Relaxed structures: Pt3PdBi8

Films of Pt3PdBi8 with (0001) faces were cut to different thicknesses. Each has the bulk's composition, and bare surfaces. Indices refer to the conventional cell of the ordered crystal (R-3). On the cubic axes of the simpler crystal in which Pd and Pt aren't told apart, (0001) is of the type {111}. The in-plane lattice was held at the bulk's, and all atoms relaxed.

The (0001) surface of Pt3PdBi8 (R-3), 3.9 Å film, relaxed in PBE (GPAW):
12
Lattice="9.6752 0 0 -4.8376 8.379 0 0 0 15.877" pbc="T T F"
Bi 2.403 1.388 7.025
Bi 7.272 1.388 7.025
Bi 0 5.586 7.012
Bi 4.838 5.604 7.025
Pt 0 2.793 7.938
Pd 4.838 2.793 7.938
Pt -2.419 6.982 7.938
Pt 2.419 6.982 7.938
Bi 0 0 8.865
Bi -2.403 4.198 8.852
Bi 2.403 4.198 8.852
Bi 0 8.361 8.852

The (0001) surface of Pt3PdBi8 (R-3), 7.8 Å film, relaxed in PBE (GPAW):
24
Lattice="9.6752 0 0 -4.8376 8.379 0 0 0 19.7936" pbc="T T F"
Bi 2.945 1 6.736
Bi 7.337 2.05 6.736
Bi 4.231 5.328 6.736
Bi 0 5.586 7.398
Pd 4.838 2.793 7.798
Pt -0.055 2.872 8.027
Pt 2.378 6.895 8.027
Pt -2.323 6.99 8.027
Bi 0 0 8.277
Bi 6.095 0.709 9.297
Bi 2.404 2.746 9.297
Bi 6.014 4.924 9.297
Bi -1.176 3.455 10.497
Bi 2.434 5.633 10.497
Bi -1.258 7.67 10.497
Bi 0 0 11.516
Pt 7.16 1.389 11.766
Pt 2.46 1.484 11.766
Pt 4.892 5.507 11.766
Pd 0 5.586 11.996
Bi 4.838 2.793 12.395
Bi 0.606 3.05 13.057
Bi -2.499 6.329 13.057
Bi 1.893 7.379 13.057

The (0001) surface of Pt3PdBi8 (R-3), 11.7 Å film, relaxed in PBE (GPAW):
36
Lattice="9.6752 0 0 -4.8376 8.379 0 0 0 23.7103" pbc="T T F"
Bi 4.181 0.371 6.783
Bi 7.263 3.435 6.783
Bi 3.069 4.573 6.783
Bi 0 5.586 7.038
Pt -0.084 2.82 8.033
Pd 4.838 2.793 8.04
Pt 2.437 6.896 8.033
Pt -2.353 7.041 8.033
Bi 0 0 8.105
Bi 6.224 0.712 9.337
Bi 2.342 2.633 9.337
Bi 5.947 5.034 9.337
Bi -1.272 3.529 10.428
Bi 2.418 5.513 10.428
Bi -1.146 7.716 10.428
Bi 0 0 11.234
Pt 2.419 1.396 11.855
Pt 7.256 1.396 11.855
Pd 0 5.586 11.855
Pt 4.838 5.586 11.855
Bi 4.838 2.793 12.476
Bi 1.146 3.456 13.282
Bi -2.418 5.659 13.282
Bi 1.272 7.643 13.282
Bi 2.495 0.16 14.373
Bi 8.289 2.081 14.373
Bi 3.728 6.138 14.373
Bi 4.838 2.793 15.605
Pd 0 0 15.67
Pt 2.353 4.13 15.677
Pt -2.437 4.276 15.677
Pt 0.084 8.352 15.677
Bi 0 5.586 16.673
Bi 0.657 2.422 16.927
Bi -3.069 6.599 16.927
Bi 2.412 7.737 16.927
